Computed properties of LaScAl2O6 (P4/nbm)

This crystal was derived from LaYAl2O6 (I-42m; itself made from LaAlO3 by substitution) by replacing Y by Bi, then rearranging the Bi and La atoms into a pattern of space group P4/nbm, then replacing Bi by Sc.

Structure relaxed by PBEsol in a DFT program. Also run on that structure: r2SCAN. Relaxed separately: the machine-learned potential MACE-MPA-0.

Computing times, on virtual CPUs of a shared Intel Xeon (Granite Rapids) server
Method | k-points | One run
PBEsol | 6×6×4 | 89 s on 1 CPU
r2SCAN | 6×6×4 | 71 s on 1 CPU
MACE-MPA-0 | n/a | under 1 s on 1 CPU
One run is the wall time to compute the 20-atom cell from scratch, at fixed geometry with those k-points, plus any analysis of its bands, orbitals and charges, which differs between methods.

A machine-learned potential finds that this structure, once disturbed, distorts and gains at least 56 meV per atom.

Method | Band gap (eV) | Formation energy (eV/atom) | Volume per atom (Å³) | Harmonic-mean electron mass (m_e)
PBEsol | 2.80 | −3.249 | 10.13 | 0.798
MACE-MPA-0 | n/a | −3.308 | 10.47 | n/a
r2SCAN | 3.26 | n/a | n/a | 0.827

In PBEsol the gap is indirect; the valence edge is mainly O p; the conduction edge is mainly Sc d and La d.

At 0 K, MACE-MPA-0 finds it unstable, with imaginary vibration at the zone centre (down to 252i cm⁻¹).

The crystal is tetragonal (P4/nbm). Its primitive cell in fractional coordinates:
a, b, c = 5.225, 5.225, 7.422 Å; α, β, γ = 90°, 90°, 90°
O 0.3129 0.3129 0.7621
O 0.8129 0.8129 0.2301
O 0.1871 0.1871 0.2301
O 0.6871 0.6871 0.7621
O 0.8129 0.1871 0.7621
O 0.3129 0.6871 0.2301
O 0.1871 0.8129 0.7621
O 0.6871 0.3129 0.2301
O 0.5 0 0.9961
O 0 0.5 0.4961
O 0 0.5 0.9961
O 0.5 0 0.4961
Al 0.5 0 0.757
Al 0 0.5 0.2352
Al 0 0.5 0.757
Al 0.5 0 0.2352
Sc 0 0 0.9961
Sc 0.5 0.5 0.9961
La 0.5 0.5 0.4961
La 0 0 0.4961